Zr3Pd4P2As2 (I-42m)

This crystal was derived from Zr3Ni4Sb2As2 (I-42m) by replacing Ni by Pd, then replacing Sb by P.

Method
We optimised the atoms and lattice with plane-wave HSE06 in VASP, keeping the symmetry. We then ran rMGGAC (VASP) and rSCAN (VASP) on the result. For comparison we relaxed it with r2SCAN (VASP).

Computing times, on virtual CPUs of a shared Intel Xeon server
Method | k-points | One run
HSE06 (VASP) | 3×3×3 | not given
r2SCAN (VASP) | 6×6×6 | not given
rMGGAC (VASP) | 6×6×6 | not given
rSCAN (VASP) | 6×6×6 | not given
HSE12 (VASP) | 3×3×3 | not given
PBEsol+DMFT (w2dynamics) | 6×6×6 | 11 min on 8 CPUs
One run is the wall time to compute the 11-atom cell from scratch, at fixed geometry with those k-points, plus any analysis of its bands, orbitals and charges, which differs between methods. Semilocal runs correct the energies, forces and stresses of HSE06 (VASP) for a coarse k-mesh, and a single run's time leaves them out. DMFT's k-points and times are for primitive cells, which can have fewer atoms, and one run covers its bands and all the iterations of its loop.

The formation energy's elemental references include orthorhombic P. rMGGAC is the meta-GGA MGGAC with a revised correlation, which also depends on the kinetic energy density. The HSE06 k-mesh is coarse, which can put its gap about 0.05 eV off. A review of the runs doubts the band gap from rSCAN (VASP) and rMGGAC (VASP), as the result may owe much to the strain of another method's geometry.

Structure
{"space_group": "I-42m (No. 121)", "abc_angstrom": [5.983, 5.983, 11.938], "angles": [90, 90, 90], "sites": [["Pd", "8i", 0.2432, 0.2432, 0.3722], ["As", "4c", 0, 0.5, 0], ["Zr", "2a", 0, 0, 0], ["Zr", "4d", 0, 0.5, 0.25], ["P", "4e", 0, 0, 0.2464]]}

Properties
Property | HSE06 | r2SCAN | rMGGAC | rSCAN
Band gap (eV) | 0.76 | 0.66 | 0.50 | 0.54
Formation energy (eV/atom) | −0.915 | −0.817 | n/a | n/a
Volume per atom (Å³) | 19.42 | 19.68 | n/a | n/a
Harmonic-mean electron mass (m_e) | 0.444 | 0.505 | n/a | 0.508
Harmonic-mean hole mass (m_e) | 0.28 | 0.32 | n/a | 0.31

In HSE06 the gap is indirect. The machine-learned potential SevenNet-0 has no result, as it relaxes the crystal to another structure. Dynamical mean-field theory (PBEsol+DMFT in w2dynamics; U = 5.1 eV and J = 0.7 eV on Pd d; a static U of 2 eV on As p and 2 eV on P p) describes the paramagnet at 600 K. Such results depend on U and J, and a gap is typically 0.6 eV off. The paramagnet is an insulator, whose states are 16% Pd d just below the gap and 16% just above. It has a gap of about 0.4 eV and no large unscreened d moment.